Relaxed structures: Si3N4

In Si3N4, one Si atom in 12 (6-fold site) was replaced by Al or Ce. All runs used one cell of 28 atoms, in which the atoms and the lattice relaxed.

Si3N4 (I41/amd), relaxed in r2SCAN (VASP):
{"group": "I4_1/amd", "origin": 2, "cell": {"a": 5.467, "c": 7.731}, "sites": [["N", "16h", 0, 0.0148, 0.2574], ["Si", "4a", 0, 0.25, 0.875], ["Si", "8d", 0, 0, 0.5]]}

Si3N4 (started in I41/amd), relaxed in PBE (VASP):
{"group": "Fd-3m", "origin": 2, "cell": {"a": 7.788}, "sites": [["N", "32e", 0.0074, 0.0074, 0.2426], ["Si", "8b", 0.125, 0.125, 0.625], ["Si", "16c", 0, 0, 0]]}

Al substituting for Si (6-fold site) in Si3N4 (I41/amd), 1 in 12, spin-polarized, relaxed in r2SCAN (VASP):
{"group": "P2/m", "cell": {"a": 5.462, "b": 5.508, "c": 7.766, "beta": 90.3}, "sites": [["Al", "1c", 0, 0, 0.5], ["N", "2m", 0.0171, 0, 0.751], ["N", "2m", 0.4851, 0, 0.7425], ["N", "2n", 0.0135, 0.5, 0.7577], ["N", "2n", 0.4846, 0.5, 0.7604], ["N", "4o", 0.2508, 0.2658, 0.993], ["N", "4o", 0.2589, 0.2429, 0.5089], ["Si", "1b", 0, 0.5, 0], ["Si", "1e", 0.5, 0.5, 0], ["Si", "1g", 0.5, 0, 0.5], ["Si", "2m", 0.2484, 0, 0.1234], ["Si", "2n", 0.2549, 0.5, 0.3755], ["Si", "4o", 0.2484, 0.25, 0.75]]}

Al substituting for Si (6-fold site) in Si3N4 (I41/amd), 1 in 12, spin-polarized, relaxed in PBE (VASP):
{"group": "P2/m", "cell": {"a": 5.502, "b": 5.549, "c": 7.823, "beta": 90.34}, "sites": [["Al", "1c", 0, 0, 0.5], ["N", "2m", 0.0172, 0, 0.7513], ["N", "2m", 0.4849, 0, 0.7424], ["N", "2n", 0.0135, 0.5, 0.7577], ["N", "2n", 0.4846, 0.5, 0.7605], ["N", "4o", 0.2508, 0.2659, 0.9929], ["N", "4o", 0.259, 0.2429, 0.509], ["Si", "1b", 0, 0.5, 0], ["Si", "1e", 0.5, 0.5, 0], ["Si", "1g", 0.5, 0, 0.5], ["Si", "2m", 0.2484, 0, 0.1233], ["Si", "2n", 0.2551, 0.5, 0.3756], ["Si", "4o", 0.2484, 0.25, 0.7499]]}

Ce substituting for Si (6-fold site) in Si3N4 (I41/amd), 1 in 12, relaxed in r2SCAN (VASP):
{"group": "P2/m", "cell": {"a": 5.659, "b": 5.605, "c": 7.889, "beta": 91.0}, "sites": [["Ce", "1g", 0.5, 0, 0.5], ["N", "2m", 0.0068, 0, 0.7454], ["N", "2m", 0.4665, 0, 0.7821], ["N", "2n", 0.0122, 0.5, 0.7659], ["N", "2n", 0.4848, 0.5, 0.7579], ["N", "4o", 0.2161, 0.2587, 0.5169], ["N", "4o", 0.2445, 0.2716, 0.9939], ["Si", "1b", 0, 0.5, 0], ["Si", "1c", 0, 0, 0.5], ["Si", "1e", 0.5, 0.5, 0], ["Si", "2m", 0.2565, 0, 0.1142], ["Si", "2n", 0.2365, 0.5, 0.3759], ["Si", "4o", 0.2383, 0.2544, 0.7597]]}

Ce substituting for Si (6-fold site) in Si3N4 (I41/amd), 1 in 12, relaxed in PBE (VASP):
{"group": "P2/m", "cell": {"a": 5.695, "b": 5.646, "c": 7.942, "beta": 90.93}, "sites": [["Ce", "1g", 0.5, 0, 0.5], ["N", "2m", 0.0078, 0, 0.7452], ["N", "2m", 0.4672, 0, 0.7818], ["N", "2n", 0.0125, 0.5, 0.7659], ["N", "2n", 0.4846, 0.5, 0.7581], ["N", "4o", 0.2164, 0.2586, 0.5166], ["N", "4o", 0.2445, 0.2717, 0.9939], ["Si", "1b", 0, 0.5, 0], ["Si", "1c", 0, 0, 0.5], ["Si", "1e", 0.5, 0.5, 0], ["Si", "2m", 0.2563, 0, 0.1141], ["Si", "2n", 0.2364, 0.5, 0.3758], ["Si", "4o", 0.2389, 0.2543, 0.7595]]}
